Relaxed structures: TaNbMoAl9

In TaNbMoAl9, one Al atom in 27 (next to 8 Al, 2 Nb and 2 Ta) was replaced by Fe or Ge. All runs used one cell of 36 atoms, in which the atoms and the lattice relaxed.

Fe substituting for Al (next to 8 Al, 2 Nb and 2 Ta) in TaNbMoAl9 (Fmm2), 1 in 27, spin-polarized, relaxed in r2SCAN:
36
Lattice="-0.0026 -8.4944 0 8.0671 4.2496 0 -0.0013 -4.2472 8.0606" pbc="T T T"
Ta 2.71 -4.269 0.032
Al 5.376 -4.246 0.002
Ta 8.042 -4.222 0.032
Ta 5.377 0.002 0.019
Al 4.016 -6.385 1.333
Al 1.344 -2.123 1.284
Al 6.735 -2.106 1.333
Al 1.342 -6.37 1.364
Al 4.042 -2.123 1.356
Al 6.713 2.126 1.356
Al 0.013 -8.495 2.688
Al 2.671 -4.246 2.688
Mo 5.376 -4.246 2.689
Mo 2.703 0.001 2.691
Al 5.377 0.002 2.689
Mo 8.052 0.002 2.691
Al 4.04 -6.368 4.012
Al 6.735 -6.385 4.036
Al 1.344 -2.123 4.01
Al 4.017 -2.106 4.036
Al 6.711 -2.123 4.012
Al 1.342 -6.37 4.101
Nb 8.037 -4.273 5.333
Nb 2.715 -4.218 5.333
Nb 5.377 0.002 5.348
Al 2.652 -8.396 5.394
Al 0.033 -4.345 5.394
Al 5.376 -4.246 5.366
Al 1.341 -10.618 6.721
Fe 1.342 -6.37 6.739
Al 3.965 -6.367 6.718
Al 6.707 -6.369 6.718
Al 4.045 -2.122 6.718
Al 6.787 -2.124 6.718
Al 0.027 -8.4 8.038
Al 2.658 -4.341 8.038

Fe substituting for Al (next to 8 Al, 2 Nb and 2 Ta) in TaNbMoAl9 (Fmm2), 1 in 27, spin-polarized, relaxed in PBEsol:
36
Lattice="-0.0036 -8.4738 0 8.046 4.2403 0 -0.0018 -4.2369 8.0396" pbc="T T T"
Ta 2.7 -4.247 0.027
Al 5.361 -4.235 0.004
Ta 8.022 -4.222 0.027
Ta 5.363 0.002 0.017
Al 3.999 -6.375 1.327
Al 1.34 -2.118 1.265
Al 6.723 -2.095 1.327
Al 1.338 -6.355 1.36
Al 4.038 -2.12 1.36
Al 6.688 2.125 1.36
Al 0.013 -8.475 2.682
Al 2.663 -4.234 2.682
Mo 5.361 -4.235 2.684
Mo 2.699 0.003 2.684
Al 5.363 0.002 2.682
Mo 8.027 0.002 2.684
Al 6.721 -6.376 4.029
Al 4.035 -6.349 3.996
Al 1.34 -2.118 4
Al 4.001 -2.094 4.029
Al 6.687 -2.12 3.996
Al 1.338 -6.355 4.11
Nb 8.015 -4.254 5.323
Nb 2.707 -4.216 5.323
Al 5.361 -4.235 5.35
Nb 5.363 0.002 5.335
Al 2.636 -8.347 5.385
Al 0.04 -4.363 5.385
Al 1.336 -10.592 6.703
Fe 1.338 -6.355 6.726
Al 3.934 -6.351 6.698
Al 6.688 -6.353 6.699
Al 4.034 -2.116 6.699
Al 6.788 -2.118 6.698
Al 0.033 -8.347 8.009
Al 2.643 -4.363 8.009

Fe substituting for Al (next to 8 Al, 2 Nb and 2 Ta) in TaNbMoAl9 (Fmm2), 1 in 27, spin-polarized, relaxed in HSE06:
36
Lattice="-0.0013 -8.5113 0 8.0622 4.2569 0 -0.0006 -4.2557 8.0529" pbc="T T T"
Ta 2.713 -4.288 0.034
Al 5.374 -4.255 0.004
Ta 8.035 -4.222 0.034
Ta 5.374 0.001 0.019
Al 4.015 -6.396 1.339
Al 1.343 -2.128 1.279
Al 6.732 -2.114 1.339
Al 1.343 -6.383 1.365
Al 4.037 -2.13 1.35
Al 6.712 2.132 1.35
Al 0.012 -8.51 2.688
Al 2.674 -4.256 2.688
Mo 5.374 -4.255 2.687
Mo 2.699 0.001 2.69
Al 5.374 0.001 2.689
Mo 8.049 0.001 2.69
Al 4.036 -6.381 4.015
Al 6.731 -6.395 4.026
Al 1.343 -2.128 4.006
Al 4.016 -2.114 4.026
Al 6.712 -2.129 4.015
Al 1.343 -6.383 4.1
Nb 8.031 -4.291 5.324
Nb 2.717 -4.219 5.324
Nb 5.374 0.001 5.341
Al 2.657 -8.442 5.38
Al 0.028 -4.324 5.38
Al 5.374 -4.255 5.354
Al 1.342 -10.639 6.713
Fe 1.343 -6.383 6.735
Al 3.982 -6.381 6.711
Al 6.708 -6.383 6.71
Al 4.04 -2.127 6.71
Al 6.766 -2.129 6.711
Al 0.024 -8.442 8.036
Al 2.662 -4.325 8.036

Ge substituting for Al (next to 8 Al, 2 Nb and 2 Ta) in TaNbMoAl9 (Fmm2), 1 in 27, relaxed in r2SCAN:
36
Lattice="-0.001 -8.4458 0 8.1048 4.2239 0 -0.0005 -4.2229 8.1087" pbc="T T T"
Al 5.402 -4.222 0.023
Al 8.089 -0.055 0.038
Ta 5.403 0.001 0.003
Al 2.717 0.057 0.038
Al 1.35 -6.334 1.36
Al 4.057 -6.323 1.363
Al 1.35 -2.111 1.364
Al 4.05 -2.112 1.356
Al 6.747 -2.121 1.363
Al 6.756 2.114 1.356
Mo 2.697 -8.445 2.718
Mo 0.003 -4.224 2.718
Al 2.704 -4.223 2.698
Mo 5.402 -4.222 2.719
Al 8.101 -4.221 2.698
Al 5.403 0.001 2.702
Al 1.35 -6.334 4.039
Al 4.049 -6.333 4.047
Al 6.747 -6.324 4.04
Al 1.35 -2.111 4.042
Al 4.058 -2.121 4.04
Al 6.756 -2.111 4.047
Al 2.717 -8.506 5.37
Nb 0.016 -8.432 5.404
Nb 2.684 -4.236 5.404
Al 5.402 -4.222 5.388
Nb 5.403 0.001 5.394
Al 8.088 0.061 5.37
Al 1.349 -10.557 6.758
Ge 1.35 -6.334 6.757
Al 4.057 -6.333 6.759
Al 6.75 -6.334 6.76
Al 4.055 -2.111 6.76
Al 6.748 -2.111 6.759
Ta 2.684 -8.432 8.095
Ta 0.016 -4.236 8.095

Ge substituting for Al (next to 8 Al, 2 Nb and 2 Ta) in TaNbMoAl9 (Fmm2), 1 in 27, relaxed in PBEsol:
36
Lattice="-0.0011 -8.441 0 8.0879 4.2215 0 -0.0005 -4.2205 8.0915" pbc="T T T"
Al 5.391 -4.22 0.025
Al 2.711 0.048 0.04
Al 8.072 -0.046 0.04
Al 1.347 -6.331 1.356
Al 4.048 -6.319 1.359
Al 1.348 -2.11 1.362
Al 4.041 -2.112 1.353
Al 6.734 -2.12 1.359
Al 6.742 2.113 1.353
Mo 2.693 -8.44 2.713
Mo 0.001 -4.222 2.713
Al 2.698 -4.221 2.694
Mo 5.391 -4.22 2.713
Al 8.084 -4.219 2.694
Al 5.392 0.001 2.697
Al 1.347 -6.331 4.031
Al 4.04 -6.329 4.04
Al 6.733 -6.319 4.033
Al 1.348 -2.11 4.036
Al 4.049 -2.12 4.033
Al 6.742 -2.111 4.04
Al 2.711 -8.491 5.356
Nb 0.017 -8.427 5.399
Nb 2.677 -4.234 5.399
Al 5.391 -4.22 5.373
Nb 5.392 0.001 5.385
Al 8.071 0.052 5.356
Al 1.347 -10.551 6.743
Ge 1.347 -6.331 6.741
Al 4.049 -6.33 6.744
Al 6.737 -6.33 6.744
Al 4.045 -2.11 6.744
Al 6.733 -2.11 6.744
Ta 2.677 -8.427 8.072
Ta 0.017 -4.234 8.072
Ta 5.391 -4.22 8.09

Ge substituting for Al (next to 8 Al, 2 Nb and 2 Ta) in TaNbMoAl9 (Fmm2), 1 in 27, relaxed in HSE06:
36
Lattice="-0.0011 -8.4536 0 8.0937 4.2278 0 -0.0005 -4.2268 8.0988" pbc="T T T"
Al 5.395 -4.226 0.023
Ta 5.395 0.001 0.009
Al 8.078 -0.049 0.035
Al 2.713 0.051 0.035
Al 1.348 -6.34 1.357
Al 4.051 -6.328 1.363
Al 1.349 -2.113 1.365
Al 4.044 -2.115 1.356
Al 6.739 -2.124 1.363
Al 6.747 2.117 1.356
Mo 2.695 -8.452 2.715
Mo 0.001 -4.228 2.715
Al 2.701 -4.228 2.697
Mo 5.395 -4.226 2.721
Al 8.089 -4.225 2.697
Al 5.395 0.001 2.703
Al 1.348 -6.34 4.032
Al 4.044 -6.338 4.043
Al 6.738 -6.329 4.036
Al 1.349 -2.113 4.039
Al 4.052 -2.123 4.036
Al 6.746 -2.114 4.043
Al 2.712 -8.506 5.362
Nb 0.015 -8.439 5.389
Nb 2.681 -4.241 5.389
Al 5.395 -4.226 5.381
Nb 5.395 0.001 5.381
Al 8.078 0.054 5.362
Al 1.347 -10.567 6.748
Ge 1.348 -6.34 6.747
Al 4.052 -6.339 6.749
Al 6.738 -2.113 6.749
Al 6.742 -6.34 6.75
Al 4.047 -2.112 6.75
Ta 2.68 -8.439 8.09
Ta 0.016 -4.241 8.09
